Relaxed structures: CuCrS2

Films of CuCrS2 with (11-20) faces were cut to different thicknesses. Each has the bulk's composition, and bare surfaces. The in-plane lattice was held at the bulk's, and all atoms relaxed.

CuCrS2 (R3m), spin-polarized, relaxed in PBE (GPAW):
{"group": "R3m", "cell": {"a": 3.528, "c": 18.423}, "sites": [["Cr", "3a", 0, 0, 0.0005], ["Cu", "3a", 0, 0, 0.8539], ["S", "3a", 0, 0, 0.2557], ["S", "3a", 0, 0, 0.7336]]}

The (11-20) surface of CuCrS2 (R3m), 3.5 Å film, spin-polarized, relaxed in PBE (GPAW):
8
Lattice="6.4698 0.0027 0 -1.9257 5.7984 0 0 0 14.7624" pbc="T T F"
S 0.924 1.785 6.317
S 3.708 4.062 6.418
Cr -0.939 2.932 7.249
Cu 1.658 3.728 7.249
Cr 0.024 0.033 7.513
Cu 2.621 0.829 7.513
S 4.67 1.162 8.344
S -0.039 4.685 8.445

The (11-20) surface of CuCrS2 (R3m), 5.3 Å film, spin-polarized, relaxed in PBE (GPAW):
12
Lattice="6.4698 0.0027 0 -1.9257 5.7984 0 0 0 16.5247" pbc="T T F"
S 0.825 1.488 6.399
S 3.778 4.415 6.437
Cr -0.927 2.972 6.792
Cu 1.869 3.417 6.906
Cr 6.369 0.008 8.262
Cu 2.301 1.173 8.262
S 4.533 1.48 8.262
S 0.156 4.481 8.262
Cu 1.869 3.417 9.619
Cr -0.927 2.972 9.733
S 0.825 1.488 10.126
S 3.778 4.415 10.087

The (11-20) surface of CuCrS2 (R3m), 7.0 Å film, spin-polarized, relaxed in PBE (GPAW):
16
Lattice="6.4698 0.0027 0 -1.9257 5.7984 0 0 0 18.2871" pbc="T T F"
S 0.876 1.493 6.38
S 3.774 4.349 6.435
Cr -0.923 2.916 6.846
Cu 1.842 3.45 7.005
Cr 6.4 0.013 8.133
Cu 2.423 1.053 8.084
S 0.108 4.425 8.258
S 4.598 1.519 8.358
S 3.635 4.419 9.929
S 1.071 1.526 10.029
Cr 5.437 2.912 10.155
Cu 1.46 3.952 10.203
Cu 2.805 0.551 11.282
Cr 0.039 0.017 11.442
S 4.736 1.45 11.852
S -0.087 4.392 11.907
